Crystal record: In5As3PSb (P1)

This crystal was modelled from In5As4Sb (I-4; itself made from InAs by substitution) by replacing 25% of the As by P in an ordered pattern.

We optimised the atoms and lattice with plane-wave r2SCAN in VASP. We then ran the hybrid HSE06 (VASP) on the result. For comparison we relaxed it with PBEsol (GPAW).

Computing times, on virtual CPUs of a shared AMD EPYC server
Method | k-points | One run
r2SCAN (VASP) | 5×5×5 | not given
r2SCAN (GPAW) | 5×5×5 | 10 min on 8 CPUs
PBEsol (GPAW) | 5×5×5 | 4.4 min on 8 CPUs
r2SCAN-L (VASP) | 5×5×5 | not given
HSE06 (VASP) | 3×3×3 | not given
One run is the wall time to compute the 10-atom cell from scratch, at fixed geometry with those k-points, plus any analysis of its bands, orbitals and charges, which differs between methods.

Spin-orbit coupling is left out of the properties listed below, though the crystal holds Sb. The formation energy's elemental references include orthorhombic P.

data_In5As3PSb
_symmetry_space_group_name_H-M 'P1'
_symmetry_Int_Tables_number 1
_cell_length_a 6.158
_cell_length_b 7.532
_cell_length_c 7.54
_cell_angle_alpha 80.43
_cell_angle_beta 65.9
_cell_angle_gamma 65.88
loop_
_atom_site_label
_atom_site_fract_x
_atom_site_fract_y
_atom_site_fract_z
P1 0.3488 0.704 0.0967
As1 0.1475 0.2979 0.9057
As2 0.5564 0.095 0.2942
As3 0.9471 0.9016 0.705
In1 0.2806 0.605 0.8183
In2 0.6833 0.4031 0.1858
In3 0.1202 0.1875 0.6033
In4 0.4954 0.9941 0.0016
In5 0.9209 0.8104 0.3909
Sb1 0.7498 0.5014 0.4984

Band gap (eV): r2SCAN gives 0.20, HSE06 gives 0.48, PBEsol gives 0.00
Formation energy (eV/atom): r2SCAN gives −0.347, PBEsol gives −0.175
Volume per atom (Å³): r2SCAN gives 29.13, PBEsol gives 28.60

The r2SCAN gap is so narrow that the bands may be crossed or inverted.

At 0 K, the machine-learned potential MACE-MPA-0 finds no imaginary vibration in a supercell of 80 atoms.